Crystal record: CaCd2S3 (Cmmm)

This crystal was modelled from SrCd2S3 (Cmmm; itself made from SrCu2O3 by substitution) by replacing Sr by Ca.

VASP relaxed the cell in PBEsol, with PBE PAW potentials (S, Ca_sv, Cd), a 450 eV cutoff, Gaussian smearing of 0.1 eV. A copy was also relaxed with the machine-learned potential PET-OMat-S.

Computing times, on virtual CPUs of a shared server
Method | k-points | One run
PBEsol (VASP) | 7×7×9 | not given
r2SCAN (Quantum ESPRESSO) | 7×7×9 | 3.8 min on 4 CPUs
PET-OMat-S | n/a | under 1 s on 1 CPU
One run is the wall time to compute the 6-atom cell from scratch, at fixed geometry with those k-points, plus any analysis of its bands, orbitals and charges, which differs between methods.

A machine-learned potential finds that this structure, once disturbed, distorts and gains at least 268 meV per atom. The density of states is a broadened average over interpolated bands, and can be 20% or more from the value at the Fermi level itself. The formation energy's elemental references include the S8 molecule.

data_CaCd2S3
_symmetry_space_group_name_H-M 'Cmmm'
_symmetry_Int_Tables_number 65
_cell_length_a 5.15
_cell_length_b 14.604
_cell_length_c 3.773
_cell_angle_alpha 90
_cell_angle_beta 90
_cell_angle_gamma 90
loop_
_atom_site_label
_atom_site_fract_x
_atom_site_fract_y
_atom_site_fract_z
S1 0 0.1548 0
S2 0 0.5 0
Ca1 0 0 0.5
Cd1 0 0.3282 0

At 0 K, local-orbital WC in the program SIESTA finds it unstable, with imaginary vibration at the zone centre (down to 113i cm⁻¹).

Property | PBEsol | PET-OMat-S
Formation energy (eV/atom) | −0.771 | −0.780
Volume per atom (Å³) | 23.65 | 25.14
Density of states at E_F (states/eV per atom) | 0.18 | n/a
Highest phonon at Γ (cm⁻¹) | n/a | 311

It has no band gap in PBEsol, and the states at the Fermi level are mainly S p.